Crystal record: Cs3Rb5O4 (R3m)

Cs3Rb5O4 was modelled from Cs2O (R-3m) by replacing 62.5% of the Cs by Rb in an ordered pattern, then rearranging the Cs and Rb atoms into a pattern of space group R3m.

VASP relaxed the cell in PBEsol, with PBE PAW potentials (O, Rb_sv, Cs_sv), a 520 eV cutoff, Gaussian smearing of 0.02 eV. That geometry also served for the hybrid HSE06+D3(BJ) (VASP). A copy was also relaxed with the machine-learned potential SevenNet-0.

Computing times, on virtual CPUs of a shared server
Method | k-points | One run
PBEsol (VASP) | 4×4×4 | 3.6 min on 2 CPUs
r2SCAN (VASP) | 4×4×4 | 8 min on 2 CPUs
HSE06+D3(BJ) (VASP) | 2×2×2 | 3.9 min on 4 CPUs
SevenNet-0 | n/a | under 1 s on 1 CPU
One run is the wall time to compute the 12-atom cell from scratch, at fixed geometry with those k-points, plus any analysis of its bands, orbitals and charges, which differs between methods.

Band gap (eV): PBEsol gives 0.55, HSE06+D3(BJ) gives 1.53
Formation energy (eV/atom): PBEsol gives −1.020, SevenNet-0 gives −0.991
Volume per atom (Å³): PBEsol gives 32.37, SevenNet-0 gives 38.73
Harmonic-mean electron mass (m_e): PBEsol gives 0.351
Highest TO phonon at Γ (cm⁻¹): SevenNet-0 gives 255

In PBEsol the gap is nearly direct; the valence edge is mainly O p.

At 0 K, local-orbital RPBE in the program SIESTA finds no imaginary vibration at the zone centre, though SevenNet-0 finds almost no stiffness against one strain.

The crystal is trigonal (R3m). Its primitive cell in POSCAR format:
Cs3Rb5O4
1.0
4.1461 -7.1812 0
-8.292 0.0001 -0.0564
0.0443 4.8131 -6.5033
O Cs Rb
4 3 5
Direct
0.9994 0 0.9969
0.9994 0.5018 0.9969
0.4976 0 0.9969
0.4946 0.4985 0.9906
0.482 0.7422 0.2217
0.482 0.2423 0.2217
0.9819 0.7422 0.2217
0.9646 0.2335 0.1957
0.5302 0.2657 0.7934
0.5302 0.767 0.7934
0.0289 0.2657 0.7934
0.0292 0.7658 0.7925